Relaxed structures: Pt3Al

In Pt3Al, one Al atom in 8 was replaced by Na or Ta. All runs used one cell of 32 atoms, in which the atoms and the lattice relaxed.

Na substituting for Al in Pt3Al (I4/mcm), 1 in 8, relaxed in r2SCAN:
{"group": "I4/mmm", "cell": {"a": 7.803, "c": 15.556}, "sites": [["Al", "2b", 0, 0, 0.5], ["Al", "4c", 0, 0.5, 0], ["Al", "4d", 0, 0.5, 0.25], ["Al", "4e", 0, 0, 0.2447], ["Na", "2a", 0, 0, 0], ["Pt", "8f", 0.25, 0.25, 0.25], ["Pt", "8h", 0.2448, 0.2448, 0.5], ["Pt", "16n", 0, 0.2478, 0.3738], ["Pt", "16n", 0, 0.2557, 0.1265]]}

Na substituting for Al in Pt3Al (I4/mcm), 1 in 8, relaxed in PBEsol:
{"group": "I4/mmm", "cell": {"a": 7.769, "c": 15.495}, "sites": [["Al", "2b", 0, 0, 0.5], ["Al", "4c", 0, 0.5, 0], ["Al", "4d", 0, 0.5, 0.25], ["Al", "4e", 0, 0, 0.2455], ["Na", "2a", 0, 0, 0], ["Pt", "8f", 0.25, 0.25, 0.25], ["Pt", "8h", 0.2452, 0.2452, 0.5], ["Pt", "16n", 0, 0.248, 0.3739], ["Pt", "16n", 0, 0.2552, 0.1264]]}

Na substituting for Al in Pt3Al (I4/mcm), 1 in 8, relaxed in HSE06:
{"group": "I4/mmm", "cell": {"a": 7.784, "c": 15.512}, "sites": [["Al", "2b", 0, 0, 0.5], ["Al", "4c", 0, 0.5, 0], ["Al", "4d", 0, 0.5, 0.25], ["Al", "4e", 0, 0, 0.2445], ["Na", "2a", 0, 0, 0], ["Pt", "8f", 0.25, 0.25, 0.25], ["Pt", "8h", 0.2446, 0.2446, 0.5], ["Pt", "16n", 0, 0.2475, 0.3737], ["Pt", "16n", 0, 0.2561, 0.1266]]}

Ta substituting for Al in Pt3Al (I4/mcm), 1 in 8, relaxed in r2SCAN:
{"group": "I-4m2", "cell": {"a": 7.789, "c": 15.664}, "sites": [["Al", "2a", 0, 0, 0], ["Al", "2c", 0, 0.5, 0.25], ["Al", "2d", 0, 0.5, 0.75], ["Al", "4e", 0, 0, 0.249], ["Al", "4f", 0, 0.5, 0.5004], ["Pt", "8g", 0.25, 0.25, 0.5], ["Pt", "8h", 0.2468, 0.2532, 0.25], ["Pt", "8i", 0, 0.2267, 0.124], ["Pt", "8i", 0, 0.2303, 0.6268], ["Pt", "8i", 0, 0.2699, 0.3767], ["Pt", "8i", 0, 0.2724, 0.8735], ["Ta", "2b", 0, 0, 0.5]]}

Ta substituting for Al in Pt3Al (I4/mcm), 1 in 8, relaxed in PBEsol:
{"group": "I-4m2", "cell": {"a": 7.763, "c": 15.559}, "sites": [["Al", "2a", 0, 0, 0], ["Al", "2c", 0, 0.5, 0.25], ["Al", "2d", 0, 0.5, 0.75], ["Al", "4e", 0, 0, 0.2492], ["Al", "4f", 0, 0.5, 0.5002], ["Pt", "8g", 0.2499, 0.2499, 0.5], ["Pt", "8h", 0.2485, 0.2515, 0.25], ["Pt", "8i", 0, 0.2402, 0.1246], ["Pt", "8i", 0, 0.2418, 0.6256], ["Pt", "8i", 0, 0.2576, 0.376], ["Pt", "8i", 0, 0.2592, 0.8741], ["Ta", "2b", 0, 0, 0.5]]}

Ta substituting for Al in Pt3Al (I4/mcm), 1 in 8, relaxed in HSE06:
{"group": "I-4m2", "cell": {"a": 7.772, "c": 15.615}, "sites": [["Al", "2a", 0, 0, 0], ["Al", "2c", 0, 0.5, 0.25], ["Al", "2d", 0, 0.5, 0.75], ["Al", "4e", 0, 0, 0.249], ["Al", "4f", 0, 0.5, 0.5005], ["Pt", "8g", 0.25, 0.25, 0.5], ["Pt", "8h", 0.2466, 0.2534, 0.25], ["Pt", "8i", 0, 0.2272, 0.1239], ["Pt", "8i", 0, 0.2308, 0.6267], ["Pt", "8i", 0, 0.2692, 0.3768], ["Pt", "8i", 0, 0.2718, 0.8734], ["Ta", "2b", 0, 0, 0.5]]}
